Magnetic moments of CrNiAs8 (P-31c)

The starting structure is that of WNiP8 (P-31c), with W replaced by Cr, and P replaced by As.

Method
VASP relaxed the atoms and the lattice in PBE, with PBE PAW potentials (Cr_pv, Ni_pv, As), a 520 eV cutoff, Gaussian smearing of 0.1 eV and 5×5×3 k-points along the computed cell's own vectors. The spins are collinear and spin–orbit coupling is left out, so no moment has an orbital part. An atom's moment is the part within a sphere round it, so the atoms' moments needn't add up to the cell's. In a test, such moments on V to Ni lay typically 0.2 to 0.4 μB from measured ordered moments. In a test, a search of spin orders like the one below ended with antiparallel spins for three in four known antiferromagnets, and with parallel ones for seven in eight ferromagnets.

Computing times, on virtual CPUs of a shared server
Method | k-points | Work | Runs | Total CPU time
PBE (VASP) | 5×5×3 | 1 cell of 20 atoms, relaxed | 4 | 2 h
A total includes any relaxation, mostly from another method's geometry, and further runs for band edges, spin states, other properties or references, whose cells and meshes can differ.

The PBE formation energy is against the pure elements, each relaxed by the same method, and has no fitted corrections. In a test on known compounds, such values lay typically 0.05 eV per atom from measured enthalpies, and over 0.18 in one case of ten. It doesn't show whether the crystal is stable against other compounds.

Results
Net spin moment of the 20-atom cell: PBE gives 3.53 μB
Formation energy: PBE gives −0.045 eV/atom
Volume: PBE gives 18.31 Å³ per atom

In PBE the state given has parallel spins, and no gap or one of under 0.1 eV. Its spins started with sizes of 3 μB on Cr and 1.5 μB on Ni. The crystal was first relaxed from a start with parallel spins, and one other pattern of signs was then tried at that geometry. The first state is the one given. The other had antiparallel spins that cancel, and lay 78 meV per atom of Cr above it. An order that wasn't tried may lie lower. The relaxation kept the symmetry of the atoms and their starting spins. Any distortions of under 0.02 Å were then averaged out.

Structure
The crystal is trigonal, P-31c (No. 163), with a = 6.695 Å, c = 9.435 Å. These and the sites are of the conventional cell, and the computed one has 20 atoms.

Element | Site | Position | Spin moment in PBE (μB)
Cr | 2d | 2/3, 1/3, 1/4 | 2.05
Ni | 2b | 0, 0, 0 | 0.12
As | 4f | 1/3, 2/3, 0.0245 | −0.04
As | 12i | 0.0245, 0.3072, 0.3501 | −0.04